Relaxed structures: GeSH2

In GeSH2, every S atom was replaced by Se or Te. Each began in the structure of GeSH2, and the atoms and the lattice relaxed within its symmetry.

GeSH2 (Cm), relaxed in r2SCAN+rVV10 (VASP) (doubtful: two programs disagree under rev-vdW-DF2):
{"group": "Cm", "cell": {"a": 5.948, "b": 3.433, "c": 7.668, "beta": 106.16}, "sites": [["Ge", "2a", 0.0076, 0, 0.0003], ["H", "2a", 0.1042, 0.5, 0.6124], ["H", "2a", 0.4868, 0, 0.5446], ["S", "2a", 0.24, 0.5, 0.1835]]}

GeSH2 (Cm), relaxed in rev-vdW-DF2 (Quantum ESPRESSO) (doubtful: two programs disagree under rev-vdW-DF2):
{"group": "Cm", "cell": {"a": 5.999, "b": 3.461, "c": 7.902, "beta": 106.38}, "sites": [["Ge", "2a", 0.0066, 0, 0.0037], ["H", "2a", 0.1041, 0.5, 0.6115], ["H", "2a", 0.4881, 0, 0.5427], ["S", "2a", 0.2399, 0.5, 0.1828]]}

GeSH2 (Cm), relaxed in rVV10 (VASP):
{"group": "Cm", "cell": {"a": 6.112, "b": 3.525, "c": 7.331, "beta": 108.01}, "sites": [["Ge", "2a", 0.0037, 0, 0.9918], ["H", "2a", 0.101, 0.5, 0.6213], ["H", "2a", 0.4907, 0, 0.5399], ["S", "2a", 0.2431, 0.5, 0.1877]]}

GeSH2 (Cm), relaxed in vdW-DF3-opt2 (Quantum ESPRESSO):
{"group": "Cm", "cell": {"a": 5.991, "b": 3.457, "c": 7.697, "beta": 106.54}, "sites": [["Ge", "2a", 0.0078, 0, 0.9994], ["H", "2a", 0.1032, 0.5, 0.6149], ["H", "2a", 0.4854, 0, 0.5417], ["S", "2a", 0.2422, 0.5, 0.1847]]}

GeSH2 (Cm), relaxed in optB88-vdW (SIESTA):
{"group": "Cm", "cell": {"a": 6.135, "b": 3.54, "c": 7.593, "beta": 107.23}, "sites": [["Ge", "2a", 0.0066, 0, 0.9973], ["H", "2a", 0.1037, 0.5, 0.6147], ["H", "2a", 0.4847, 0, 0.5396], ["S", "2a", 0.2436, 0.5, 0.1891]]}

GeSeH2 (Cm), relaxed in r2SCAN+rVV10 (VASP) (doubtful: two programs disagree under rev-vdW-DF2):
{"group": "Cm", "cell": {"a": 6.254, "b": 3.609, "c": 7.786, "beta": 106.82}, "sites": [["Ge", "2a", 0.0028, 0, 0.9903], ["H", "2a", 0.1046, 0.5, 0.6176], ["H", "2a", 0.4924, 0, 0.5499], ["Se", "2a", 0.2388, 0.5, 0.1829]]}

GeSeH2 (Cm), relaxed in rev-vdW-DF2 (Quantum ESPRESSO) (doubtful: two programs disagree under rev-vdW-DF2):
{"group": "Cm", "cell": {"a": 6.3, "b": 3.635, "c": 8.002, "beta": 106.91}, "sites": [["Ge", "2a", 0.0027, 0, 0.9937], ["H", "2a", 0.1039, 0.5, 0.6174], ["H", "2a", 0.4932, 0, 0.5484], ["Se", "2a", 0.2387, 0.5, 0.1812]]}

GeSeH2 (Cm), relaxed in rVV10 (VASP) (doubtful: it relaxed to a cell whose proportions differ from the given one's by over 8%):
{"group": "Cm", "cell": {"a": 6.448, "b": 3.715, "c": 7.305, "beta": 108.78}, "sites": [["Ge", "2a", 0.4993, 0.5, 0.9776], ["H", "2a", 0.1066, 0.5, 0.6204], ["H", "2a", 0.49, 0, 0.5546], ["Se", "2a", 0.2427, 0.5, 0.1881]]}

GeSeH2 (Cm), relaxed in vdW-DF3-opt2 (Quantum ESPRESSO):
{"group": "Cm", "cell": {"a": 6.296, "b": 3.634, "c": 7.768, "beta": 107.17}, "sites": [["Ge", "2a", 0.005, 0, 0.9885], ["H", "2a", 0.1011, 0.5, 0.6215], ["H", "2a", 0.4898, 0, 0.5465], ["Se", "2a", 0.2427, 0.5, 0.1842]]}

GeSeH2 (Cm), relaxed in optB88-vdW (SIESTA):
{"group": "Cm", "cell": {"a": 6.474, "b": 3.733, "c": 7.622, "beta": 108.06}, "sites": [["Ge", "2a", 0.0017, 0, 0.9843], ["H", "2a", 0.1085, 0.5, 0.6143], ["H", "2a", 0.4859, 0, 0.5551], ["Se", "2a", 0.2425, 0.5, 0.1869]]}

GeTeH2 (Cm), relaxed in r2SCAN+rVV10 (VASP) (doubtful: two programs disagree under rev-vdW-DF2):
{"group": "Cm", "cell": {"a": 6.753, "b": 3.898, "c": 7.836, "beta": 107.89}, "sites": [["Ge", "2a", 0.4999, 0.5, 0.9728], ["H", "2a", 0.1023, 0.5, 0.6269], ["H", "2a", 0.496, 0, 0.5606], ["Te", "2a", 0.2404, 0.5, 0.1805]]}

GeTeH2 (Cm), relaxed in rev-vdW-DF2 (Quantum ESPRESSO) (doubtful: two programs disagree under rev-vdW-DF2):
{"group": "Cm", "cell": {"a": 6.801, "b": 3.922, "c": 8.032, "beta": 107.7}, "sites": [["Ge", "2a", 0.4983, 0.5, 0.9759], ["H", "2a", 0.1034, 0.5, 0.6271], ["H", "2a", 0.4991, 0, 0.5589], ["Te", "2a", 0.2378, 0.5, 0.1788]]}

GeTeH2 (Cm), relaxed in vdW-DF3-opt2 (Quantum ESPRESSO):
{"group": "Cm", "cell": {"a": 6.804, "b": 3.919, "c": 7.76, "beta": 108.3}, "sites": [["Ge", "2a", 0.4932, 0.5, 0.9681], ["H", "2a", 0.1096, 0.5, 0.6304], ["H", "2a", 0.4998, 0, 0.5619], ["Te", "2a", 0.236, 0.5, 0.1803]]}

GeTeH2 (Cm), relaxed in optB88-vdW (SIESTA):
{"group": "Cm", "cell": {"a": 6.957, "b": 4.012, "c": 7.649, "beta": 109.06}, "sites": [["Ge", "2a", 0.4965, 0.5, 0.9652], ["H", "2a", 0.1082, 0.5, 0.6247], ["H", "2a", 0.4923, 0, 0.567], ["Te", "2a", 0.2416, 0.5, 0.1837]]}

GeSeH2 (Cm), held on the lattice of GeSH2, relaxed in r2SCAN+rVV10 (VASP) (doubtful: two programs disagree under rev-vdW-DF2):
{"group": "Cm", "cell": {"a": 5.948, "b": 3.434, "c": 7.682, "beta": 106.13}, "sites": [["Ge", "2a", 0.0019, 0, 0.9873], ["H", "2a", 0.1055, 0.5, 0.6177], ["H", "2a", 0.4904, 0, 0.547], ["Se", "2a", 0.2409, 0.5, 0.1887]]}

GeSeH2 (Cm), held on the lattice of GeSH2, relaxed in rev-vdW-DF2 (Quantum ESPRESSO) (doubtful: two programs disagree under rev-vdW-DF2):
{"group": "Cm", "cell": {"a": 5.998, "b": 3.461, "c": 7.905, "beta": 106.39}, "sites": [["Ge", "2a", 0.0023, 0, 0.9896], ["H", "2a", 0.1036, 0.5, 0.6188], ["H", "2a", 0.4907, 0, 0.5464], ["Se", "2a", 0.242, 0.5, 0.186]]}

GeSeH2 (Cm), held on the lattice of GeSH2, relaxed in rVV10 (VASP):
{"group": "Cm", "cell": {"a": 6.114, "b": 3.525, "c": 7.318, "beta": 108.03}, "sites": [["Ge", "2a", 0.0003, 0, 0.9762], ["H", "2a", 0.1007, 0.5, 0.6259], ["H", "2a", 0.4899, 0, 0.5445], ["Se", "2a", 0.2477, 0.5, 0.194]]}

GeSeH2 (Cm), held on the lattice of GeSH2, relaxed in vdW-DF3-opt2 (Quantum ESPRESSO):
{"group": "Cm", "cell": {"a": 5.99, "b": 3.457, "c": 7.704, "beta": 106.53}, "sites": [["Ge", "2a", 0.4978, 0.5, 0.9848], ["H", "2a", 0.1106, 0.5, 0.6191], ["H", "2a", 0.4911, 0, 0.5481], ["Se", "2a", 0.2391, 0.5, 0.1887]]}

GeSeH2 (Cm), held on the lattice of GeSH2, relaxed in optB88-vdW (SIESTA):
{"group": "Cm", "cell": {"a": 6.134, "b": 3.539, "c": 7.586, "beta": 107.17}, "sites": [["Ge", "2a", 0.4988, 0.5, 0.9819], ["H", "2a", 0.1117, 0.5, 0.6149], ["H", "2a", 0.4856, 0, 0.5512], ["Se", "2a", 0.2425, 0.5, 0.1927]]}
